Relaxed structures: CoCO3

A uniaxial stress strained CoCO3 along [0001]. Positive strain is tensile. The atoms and the rest of the lattice relaxed, so that the only stress is the imposed one.

CoCO3 (R-3c), -1.5% uniaxial strain along [0001], spin-polarized, relaxed in PBE:
{"group": "R-3c", "cell": {"a": 4.701, "c": 14.833}, "sites": [["C", "6a", 0, 0, 0.25], ["Co", "6b", 0, 0, 0], ["O", "18e", 0, 0.2755, 0.75]]}

CoCO3 (R-3c), +1.5% uniaxial strain along [0001], spin-polarized, relaxed in PBE:
{"group": "R-3c", "cell": {"a": 4.671, "c": 15.285}, "sites": [["C", "6a", 0, 0, 0.25], ["Co", "6b", 0, 0, 0], ["O", "18e", 0, 0.2774, 0.75]]}

CoCO3 (R-3c), +3% uniaxial strain along [0001], spin-polarized, relaxed in PBE:
{"group": "R-3c", "cell": {"a": 4.657, "c": 15.511}, "sites": [["C", "6a", 0, 0, 0.25], ["Co", "6b", 0, 0, 0], ["O", "18e", 0, 0.2783, 0.25]]}

CoCO3 (R-3c), +3% uniaxial strain along [0001], other dimensions held, spin-polarized, relaxed in PBE:
{"group": "R-3c", "cell": {"a": 4.686, "c": 15.511}, "sites": [["C", "6a", 0, 0, 0.25], ["Co", "6b", 0, 0, 0], ["O", "18e", 0, 0.2768, 0.75]]}
